Ag2GaBTeSe3 (P1)

This crystal was modelled from Ag2GaBSe4 (I-4) by replacing 25% of the Se by Te in an ordered pattern.

PBEsol: plane-wave DFT (our DFT code), gave the structure
HSE06: hybrid DFT (VASP), at the PBEsol geometry
PET-OMAD-S+D3(BJ): machine-learned potential, relaxed for itself

Computing times, on virtual CPUs of a shared Intel Xeon server
Method | k-points | One run
PBEsol (our DFT code) | 6×6×6 | 3.9 min on 2 CPUs
r2SCAN (our DFT code) | 6×6×6 | 2.8 min on 4 CPUs
HSE06 (VASP) | 3×3×3 | not given
PET-OMAD-S+D3(BJ) | n/a | under 1 s on 1 CPU
One run is the wall time to compute the 8-atom cell from scratch, at fixed geometry with those k-points, plus any analysis of its bands, orbitals and charges, which differs between methods.

Spin-orbit coupling is left out of the properties listed below, though the crystal holds Te.

The crystal is triclinic (P1). Its primitive cell in POSCAR format:
Ag2GaBTeSe3
1.0
-2.9179 2.833 5.1341
3.0709 -2.9247 5.2707
2.914 2.9201 -5.1851
B Ga Te Se Ag
1 1 1 3 2
Direct
0.7724 0.2599 0.5242
0.5026 0.4788 0.9784
0.4135 0.9173 0.0903
0.0851 0.1501 0.5081
0.8689 0.3838 0.9499
0.6461 0.5391 0.4569
0.9165 0.9991 0.9512
0.2949 0.7719 0.5408

Ga has 3 Se at 2.44 to 2.46 and 1 Te at 2.61 Å; B has 3 Se at 2.06 to 2.08 and 1 Te at 2.28 Å.

At 0 K, PBEsol finds no imaginary vibration at the zone centre. Its PBEsol energy of mixing from Ag2GaBSe4 and Ag2GaBTe4 in the I-4 structure is +7 meV/atom.

Property | PBEsol | HSE06 | PET-OMAD-S+D3(BJ)
Band gap (eV) | 0.77 | 1.79 | n/a
Formation energy (eV/atom) | −0.174 | n/a | −0.121
Volume per atom (Å³) | 22.38 | n/a | 21.50
Bulk modulus (GPa) | n/a | n/a | 60

In PBEsol the gap is direct.